Relaxed structures: ScAlO3

The amount of F in ScAlO3 was varied, by putting it in place of one O atom (next to 2 Al) in cells of 20 and 10 atoms. In each cell the atoms and the lattice relaxed.

F substituting for O (next to 2 Al) in ScAlO3 (R32), 8.33% F, spin-polarized, relaxed in PBE (VASP):
{"group": "C2", "cell": {"a": 8.957, "b": 5.171, "c": 9.522, "beta": 107.31}, "sites": [["Al", "4c", 0.1962, 0.7476, 0.5917], ["Al", "4c", 0.22, 0.2617, 0.1083], ["F", "2a", 0, 0.1079, 0], ["O", "2b", 0, 0.5776, 0.5], ["O", "4c", 0.1022, 0.8931, 0.7498], ["O", "4c", 0.1146, 0.3814, 0.2483], ["O", "4c", 0.1649, 0.0848, 0.5014], ["O", "4c", 0.173, 0.5762, 0.0007], ["O", "4c", 0.2449, 0.4716, 0.7513], ["Sc", "4c", 0.051, 0.2509, 0.6606], ["Sc", "4c", 0.0611, 0.74, 0.1559]]}

F substituting for O (next to 2 Al) in ScAlO3 (R32), 16.7% F, spin-polarized, relaxed in PBE (VASP):
10
Lattice="5.2373 0.0065 -0.0779 -2.6243 -4.5454 0 0.0736 2.9877 -4.4877" pbc="T T T"
O 1.23 -1.513 -4.522
Sc 2.756 1.497 -3.707
Al 2.763 -1.655 -3.253
F 1.715 -0.132 -2.283
O 4.473 1.503 -2.335
O -0.872 -1.471 -2.23
Al -0.128 0.014 -1.313
Sc -0.019 -2.961 -0.858
O -1.901 -3.293 0
O 0.761 -1.243 -0.043
